Relaxed structures: SrZnO2

Films of SrZnO2 were cut with (010) or (100) faces. Each has the bulk's composition, and bare surfaces. Indices refer to the conventional cell of the ordered crystal (Pna21). The in-plane lattice was held at the bulk's, and all atoms relaxed.

The (010) surface of SrZnO2 (Pna21), 10.8 Å film, relaxed in PBEsol:
24
Lattice="5.5168 0 0 0 6.2446 0 0 0 22.3346" pbc="T T F"
Sr 2.713 0.381 6.543
O 0.358 0.415 6.747
O 3.466 2.558 6.878
Zn 5.261 2.111 7.246
Zn 2.644 3.377 8.407
O 0.692 3.084 8.565
O 3.037 5.403 8.574
Sr 0.01 5.306 8.667
Zn 2.789 0.521 10.033
O 3.172 2.424 10.067
Sr 5.475 2.078 10.701
O 1.052 6.195 10.664
Sr 2.716 4.167 11.633
O 3.811 0.049 11.671
O 0.413 3.82 12.268
Zn 0.03 5.724 12.301
Sr 2.769 0.938 13.667
O 0.278 0.841 13.761
O 3.45 3.161 13.77
Zn 5.402 2.868 13.928
Zn 2.503 4.133 15.088
O 0.708 3.686 15.456
O 3.117 5.829 15.588
Sr 5.471 5.863 15.792

The (100) surface of SrZnO2 (Pna21), 9.4 Å film, relaxed in PBEsol:
24
Lattice="7.1915 0 0 0 5.5168 0 0 0 20.8189" pbc="T T F"
Sr 2.37 2.749 6.39
O 2.306 0.458 6.63
O 6.319 0.759 7.371
Zn 6.105 2.605 7.473
O 0.563 3.499 7.615
O 4.292 3.051 7.836
Zn 0.815 5.491 7.758
Sr 4.203 5.512 7.909
O 1.06 0.275 9.837
Sr 1.018 2.743 9.852
Zn 4.515 2.707 9.913
O 4.18 0.82 10.107
O 3.012 3.578 10.712
Zn 2.677 5.465 10.906
O 6.132 3.034 10.981
Sr 6.174 5.502 10.967
Sr 2.989 2.754 12.91
O 2.899 0.292 12.983
Zn 6.376 2.732 13.061
O 6.628 0.74 13.204
Zn 1.087 5.364 13.346
O 0.873 3.517 13.448
O 4.885 3.217 14.189
Sr 4.822 5.508 14.429
